Relaxed structures: HfTaNbC3

Biaxial strain was applied to HfTaNbC3 in the (11-20) plane. Positive strain is tensile. The atoms and the rest of the lattice relaxed, so that the only stress is the imposed one.

HfTaNbC3 (P3m1), -1.2% biaxial strain in the (11-20) plane, relaxed in r2SCAN:
{"group": "Cm", "cell": {"a": 5.479, "b": 3.225, "c": 7.731, "beta": 90.0}, "sites": [["C", "2a", 0.0001, 0, 0.5027], ["C", "2a", 0.1665, 0.5, 0.1715], ["C", "2a", 0.3334, 0, 0.8256], ["Hf", "2a", 0.0002, 0, 0.001], ["Nb", "2a", 0.3337, 0, 0.3389], ["Ta", "2a", 0.1661, 0.5, 0.6602]]}

HfTaNbC3 (P3m1), -1.2% biaxial strain in the (11-20) plane, relaxed in PBEsol:
{"group": "Cm", "cell": {"a": 5.442, "b": 3.204, "c": 7.686, "beta": 90.0}, "sites": [["C", "2a", 0.0001, 0, 0.5019], ["C", "2a", 0.1666, 0.5, 0.1722], ["C", "2a", 0.3333, 0, 0.8257], ["Hf", "2a", 0.0001, 0, 0.0009], ["Nb", "2a", 0.3334, 0, 0.3383], ["Ta", "2a", 0.1665, 0.5, 0.6609]]}

HfTaNbC3 (P3m1), +1.2% biaxial strain in the (11-20) plane, relaxed in r2SCAN:
{"group": "Cm", "cell": {"a": 5.612, "b": 3.18, "c": 7.919, "beta": 90.0}, "sites": [["C", "2a", 0, 0, 0.4969], ["C", "2a", 0.1668, 0.5, 0.175], ["C", "2a", 0.3332, 0, 0.8284], ["Hf", "2a", 0.0002, 0, 0.9988], ["Nb", "2a", 0.167, 0.5, 0.6611], ["Ta", "2a", 0.3328, 0, 0.3398]]}

HfTaNbC3 (P3m1), +1.2% biaxial strain in the (11-20) plane, relaxed in PBEsol:
{"group": "Cm", "cell": {"a": 5.574, "b": 3.158, "c": 7.873, "beta": 90.0}, "sites": [["C", "2a", 0.0001, 0, 0.4978], ["C", "2a", 0.1667, 0.5, 0.175], ["C", "2a", 0.3332, 0, 0.8275], ["Hf", "2a", 0.0001, 0, 0.9991], ["Nb", "2a", 0.1666, 0.5, 0.6618], ["Ta", "2a", 0.3333, 0, 0.3389]]}

HfTaNbC3 (P3m1), +2.4% biaxial strain in the (11-20) plane, relaxed in r2SCAN:
{"group": "Cm", "cell": {"a": 5.679, "b": 3.162, "c": 8.013, "beta": 90.0}, "sites": [["C", "2a", 0.0001, 0, 0.4966], ["C", "2a", 0.1668, 0.5, 0.1752], ["C", "2a", 0.3331, 0, 0.8284], ["Hf", "2a", 0.0005, 0, 0.9988], ["Nb", "2a", 0.1673, 0.5, 0.6611], ["Ta", "2a", 0.3323, 0, 0.34]]}

HfTaNbC3 (P3m1), +2.4% biaxial strain in the (11-20) plane, relaxed in PBEsol:
{"group": "Cm", "cell": {"a": 5.64, "b": 3.139, "c": 7.967, "beta": 90.0}, "sites": [["C", "2a", 0.0001, 0, 0.4976], ["C", "2a", 0.1667, 0.5, 0.1753], ["C", "2a", 0.3332, 0, 0.8274], ["Hf", "2a", 0.0002, 0, 0.999], ["Nb", "2a", 0.1666, 0.5, 0.6618], ["Ta", "2a", 0.3332, 0, 0.339]]}

HfTaNbC3 (P3m1), +2.4% biaxial strain in the (11-20) plane, other dimensions held, relaxed in r2SCAN:
{"group": "Cm", "cell": {"a": 5.679, "b": 3.202, "c": 8.013, "beta": 90.0}, "sites": [["C", "2a", 0, 0, 0.4965], ["C", "2a", 0.1668, 0.5, 0.1753], ["C", "2a", 0.3331, 0, 0.8285], ["Hf", "2a", 0.0004, 0, 0.9987], ["Nb", "2a", 0.1673, 0.5, 0.6607], ["Ta", "2a", 0.3323, 0, 0.3404]]}

HfTaNbC3 (P3m1), +2.4% biaxial strain in the (11-20) plane, other dimensions held, relaxed in PBEsol:
{"group": "Cm", "cell": {"a": 5.64, "b": 3.18, "c": 7.967, "beta": 90.0}, "sites": [["C", "2a", 0.0001, 0, 0.4974], ["C", "2a", 0.1667, 0.5, 0.1753], ["C", "2a", 0.3332, 0, 0.8275], ["Hf", "2a", 0.0002, 0, 0.9989], ["Nb", "2a", 0.1667, 0.5, 0.6614], ["Ta", "2a", 0.3331, 0, 0.3394]]}
